Relaxed structures: HgZn4S2Te3

One point defect at a time was put into HgZn4S2Te3: S vacancy (next to 4 Zn); Hg-on-Zn antisite (site 2 of 4); S-on-Te antisite (next to 1 Hg and 3 Zn). The perfect cell has 30 atoms. Its lattice was held, and the atoms relaxed.

A neutral S vacancy (next to 4 Zn) in HgZn4S2Te3 (Cm), 30-atom cell, relaxed in HSE06:
29
Lattice="-6.9913 -6.2894 0.0247 -6.9913 6.2894 0.0247 5.1164 0 -8.9249" pbc="T T T"
Zn -3.862 0 -8.061
Te -1.135 0 -7.933
Te -1.296 -4.23 -7.788
Zn -3.832 -3.696 -7.813
Zn -3.832 3.696 -7.813
Te -1.296 4.23 -7.788
Hg -0.564 -2.045 -6.161
Hg -0.564 2.045 -6.161
Hg -7.437 0 -6.039
S -4.941 -4.167 -5.863
S -4.86 0 -5.894
S -4.941 4.167 -5.863
Zn -4.483 -2.104 -4.67
Zn 2.459 0 -4.701
Zn -4.483 2.104 -4.67
Te -1.983 -2.058 -3.796
Te -9.015 0 -3.782
Te -1.983 2.058 -3.796
Zn -8.325 -2.112 -2.36
Te 1.099 0 -2.4
Zn -8.325 2.112 -2.36
Te -5.665 -2.036 -2.311
Te -5.665 2.036 -2.311
Zn -1.972 0 -2
Zn -4.916 -4.232 -1.083
Zn -4.916 4.232 -1.083
Zn -4.31 0 -1.041
S -9.604 -2.002 -0.334
S -9.604 2.002 -0.334

A neutral S vacancy (next to 4 Zn) in HgZn4S2Te3 (Cm), 30-atom cell, relaxed in PBEsol:
29
Lattice="-6.9055 -6.2091 0.0251 -6.9055 6.2091 0.0251 5.0543 0 -8.8179" pbc="T T T"
Zn -3.811 0 -7.968
Te -1.117 0 -7.885
Te -1.29 -4.187 -7.709
Zn -3.807 -3.682 -7.749
Zn -3.807 3.682 -7.749
Te -1.29 4.187 -7.709
Hg -0.574 -2.013 -6.086
Hg -0.574 2.013 -6.086
Hg -7.327 0 -5.943
S -4.885 -4.119 -5.795
S -4.773 0 -5.818
S -4.885 4.119 -5.795
Zn 2.401 0 -4.666
Zn -4.424 -2.084 -4.624
Zn -4.424 2.084 -4.624
Te -1.96 -2.021 -3.718
Te -8.933 0 -3.72
Te -1.96 2.021 -3.718
Te 1.054 0 -2.373
Zn -8.222 -2.079 -2.314
Te -5.584 -1.986 -2.28
Te -5.584 1.986 -2.28
Zn -8.222 2.079 -2.314
Zn -1.868 0 -1.926
Zn -4.857 -4.172 -1.075
Zn -4.857 4.172 -1.075
Zn -4.183 0 -1.018
S -9.501 -1.973 -0.331
S -9.501 1.973 -0.331

A neutral S vacancy (next to 4 Zn) in HgZn4S2Te3 (Cm), 30-atom cell, relaxed in r2SCAN:
29
Lattice="-6.9652 -6.2579 0.0298 -6.9652 6.2579 0.0298 5.1038 0 -8.8877" pbc="T T T"
Zn -3.836 0 -8.029
Te -1.125 0 -7.904
Te -1.289 -4.218 -7.772
Zn -3.809 -3.675 -7.783
Zn -3.809 3.675 -7.783
Te -1.289 4.218 -7.772
Hg -0.568 -2.043 -6.114
Hg -0.568 2.043 -6.114
Hg -7.379 0 -5.984
S -4.798 0 -5.867
S -4.902 -4.148 -5.841
S -4.902 4.148 -5.841
Zn -4.454 -2.101 -4.656
Zn 2.455 0 -4.695
Zn -4.454 2.101 -4.656
Te -1.98 -2.045 -3.746
Te -8.985 0 -3.75
Te -1.98 2.045 -3.746
Te 1.106 0 -2.408
Zn -8.292 -2.095 -2.33
Te -5.643 -2.027 -2.309
Te -5.643 2.027 -2.309
Zn -8.292 2.095 -2.33
Zn -2.027 0 -1.957
Zn -4.892 -4.214 -1.086
Zn -4.892 4.214 -1.086
Zn -4.317 0 -1.023
S -9.572 -1.989 -0.325
S -9.572 1.989 -0.325

A neutral Hg-on-Zn antisite (site 2 of 4) in HgZn4S2Te3 (Cm), 30-atom cell, relaxed in HSE06:
30
Lattice="-6.9913 -6.2894 0.0247 -6.9913 6.2894 0.0247 5.1164 0 -8.9249" pbc="T T T"
Zn -3.912 -4.188 -8.026
Zn -3.978 0 -8.019
Zn -3.912 4.188 -8.026
Te -1.267 -4.163 -7.755
Te -1.267 4.163 -7.755
Te -1.359 0 -7.636
Hg -0.461 -2.11 -6.063
Hg -7.512 0 -6.113
Hg -0.461 2.11 -6.063
S -4.883 -4.202 -5.877
S -4.939 0 -5.867
S -4.883 4.202 -5.877
Zn -4.494 -2.093 -4.751
Zn -4.494 2.093 -4.751
Zn 2.527 0 -4.744
Te -2.027 -2.079 -3.781
Te -8.977 0 -3.765
Te -2.027 2.079 -3.781
Te -5.755 -2.217 -2.419
Te 1.322 0 -2.369
Te -5.755 2.217 -2.419
Zn -8.413 -2.111 -2.302
Zn -1.334 0 -2.316
Zn -8.413 2.111 -2.302
Zn -4.839 -4.208 -0.966
Hg -4.894 0 -1.012
Zn -4.839 4.208 -0.966
S -9.579 -2.098 -0.257
S -2.444 0 -0.254
S -9.579 2.098 -0.257

A neutral Hg-on-Zn antisite (site 2 of 4) in HgZn4S2Te3 (Cm), 30-atom cell, relaxed in PBEsol:
30
Lattice="-6.9055 -6.2091 0.0251 -6.9055 6.2091 0.0251 5.0543 0 -8.8179" pbc="T T T"
Zn -3.862 -4.129 -7.936
Zn -3.933 0 -7.928
Zn -3.862 4.129 -7.936
Te -1.252 -4.099 -7.68
Te -1.252 4.099 -7.68
Te -1.349 0 -7.549
Hg -0.443 -2.082 -5.966
Hg -7.421 0 -6.04
Hg -0.443 2.082 -5.966
S -4.803 -4.148 -5.808
S -4.872 0 -5.801
S -4.803 4.148 -5.808
Zn -4.445 -2.063 -4.708
Zn 2.498 0 -4.698
Zn -4.445 2.063 -4.708
Te -2.018 -2.05 -3.714
Te -8.872 0 -3.704
Te -2.018 2.05 -3.714
Te -5.695 -2.198 -2.406
Te 1.307 0 -2.353
Te -5.695 2.198 -2.406
Zn -8.316 -2.084 -2.256
Zn -1.314 0 -2.272
Zn -8.316 2.084 -2.256
Zn -4.774 -4.154 -0.966
Hg -4.819 0 -1.009
Zn -4.774 4.154 -0.966
S -9.467 -2.07 -0.241
S -2.404 0 -0.235
S -9.467 2.07 -0.241

A neutral Hg-on-Zn antisite (site 2 of 4) in HgZn4S2Te3 (Cm), 30-atom cell, relaxed in r2SCAN:
30
Lattice="-6.9652 -6.2579 0.0298 -6.9652 6.2579 0.0298 5.1038 0 -8.8877" pbc="T T T"
Zn -3.885 -4.162 -7.991
Zn -3.962 0 -7.984
Zn -3.885 4.162 -7.991
Te -1.254 -4.132 -7.734
Te -1.254 4.132 -7.734
Te -1.358 0 -7.609
Hg -7.49 0 -6.073
Hg -0.45 -2.095 -6.007
Hg -0.45 2.095 -6.007
S -4.837 -4.181 -5.852
S -4.837 4.181 -5.852
S -4.906 0 -5.843
Zn -4.479 -2.08 -4.738
Zn 2.524 0 -4.733
Zn -4.479 2.08 -4.738
Te -2.035 -2.066 -3.74
Te -8.949 0 -3.723
Te -2.035 2.066 -3.74
Te -5.742 -2.214 -2.42
Te 1.319 0 -2.37
Te -5.742 2.214 -2.42
Zn -8.385 -2.102 -2.272
Zn -1.322 0 -2.29
Zn -8.385 2.102 -2.272
Zn -4.82 -4.186 -0.968
Hg -4.86 0 -1.015
Zn -4.82 4.186 -0.968
S -9.551 -2.087 -0.245
S -2.417 0 -0.238
S -9.551 2.087 -0.245

A neutral S-on-Te antisite (next to 1 Hg and 3 Zn) in HgZn4S2Te3 (Cm), 30-atom cell, relaxed in HSE06:
30
Lattice="-6.9913 -6.2894 0.0247 -6.9913 6.2894 0.0247 5.1164 0 -8.9249" pbc="T T T"
Zn -3.931 -4.219 -8.05
Zn -3.931 0.027 -8.05
Zn -4.011 4.193 -8.024
Te -1.318 4.193 -7.757
Te -1.284 -4.205 -7.698
Te -1.284 0.012 -7.698
Hg -7.408 -0.055 -6.067
Hg -0.416 2.151 -6.092
Hg -0.626 -2.096 -5.998
S -4.977 4.193 -5.85
S -4.833 -4.171 -5.847
S -4.833 -0.021 -5.847
Zn 2.508 -0.013 -4.732
Zn -4.483 2.11 -4.707
Zn -4.269 -2.096 -4.637
S -2.002 -2.096 -3.778
Te -8.978 0.036 -3.771
Te -1.986 2.06 -3.796
Zn -1.449 -0.176 -2.455
Te -5.662 -2.096 -2.35
Te 1.25 -0.019 -2.366
Zn -8.441 2.272 -2.43
Zn -8.36 -2.096 -2.316
Te -5.741 2.115 -2.342
Zn -4.89 -4.193 -0.954
Zn -4.89 0 -0.954
Zn -4.85 4.193 -0.97
S -2.598 -0.027 -0.351
S -9.567 -2.096 -0.274
S -9.59 2.124 -0.326

A neutral S-on-Te antisite (next to 1 Hg and 3 Zn) in HgZn4S2Te3 (Cm), 30-atom cell, relaxed in PBEsol:
30
Lattice="-6.9055 -6.2091 0.0251 -6.9055 6.2091 0.0251 5.0543 0 -8.8179" pbc="T T T"
Zn -3.882 -4.169 -7.963
Zn -3.882 0.03 -7.963
Zn -3.968 4.139 -7.933
Te -1.311 4.139 -7.684
Te -1.269 -4.155 -7.618
Te -1.269 0.016 -7.618
Hg -7.302 -0.06 -5.981
Hg -0.396 2.129 -6.006
Hg -0.624 -2.07 -5.903
S -4.752 -4.117 -5.777
S -4.752 -0.023 -5.777
S -4.912 4.139 -5.784
Zn 2.474 -0.014 -4.686
Zn -4.431 2.084 -4.661
Zn -4.213 -2.07 -4.589
S -1.985 -2.07 -3.713
Te -8.876 0.035 -3.71
Te -1.971 2.034 -3.735
Zn -1.434 -0.175 -2.412
Zn -8.34 2.245 -2.387
Zn -8.259 -2.07 -2.271
Te -5.596 -2.07 -2.332
Te 1.231 -0.019 -2.347
Te -5.674 2.089 -2.322
Zn -4.828 -4.14 -0.95
Zn -4.828 0.001 -0.95
Zn -4.783 4.139 -0.966
S -9.452 -2.07 -0.258
S -2.571 -0.025 -0.341
S -9.477 2.095 -0.316

A neutral S-on-Te antisite (next to 1 Hg and 3 Zn) in HgZn4S2Te3 (Cm), 30-atom cell, relaxed in r2SCAN:
30
Lattice="-6.9652 -6.2579 0.0298 -6.9652 6.2579 0.0298 5.1038 0 -8.8877" pbc="T T T"
Zn -3.908 -4.199 -8.017
Zn -3.908 0.027 -8.017
Zn -3.993 4.172 -7.99
Te -1.274 -4.192 -7.678
Te -1.274 0.02 -7.678
Te -1.314 4.172 -7.738
Hg -0.639 -2.086 -5.957
Hg -7.365 -0.064 -6.012
Hg -0.4 2.15 -6.042
S -4.784 -4.149 -5.819
S -4.784 -0.023 -5.819
S -4.942 4.172 -5.829
Zn 2.501 -0.017 -4.723
Zn -4.464 2.103 -4.693
Zn -4.244 -2.086 -4.615
Te -1.988 2.049 -3.76
S -2.003 -2.086 -3.731
Te -8.953 0.037 -3.73
Zn -1.444 -0.175 -2.429
Te 1.245 -0.02 -2.368
Zn -8.409 2.261 -2.399
Zn -8.327 -2.086 -2.286
Te -5.64 -2.086 -2.345
Te -5.721 2.106 -2.338
Zn -4.871 -4.173 -0.955
Zn -4.871 0.001 -0.955
Zn -4.83 4.172 -0.969
S -9.537 -2.086 -0.262
S -2.595 -0.026 -0.345
S -9.561 2.112 -0.315
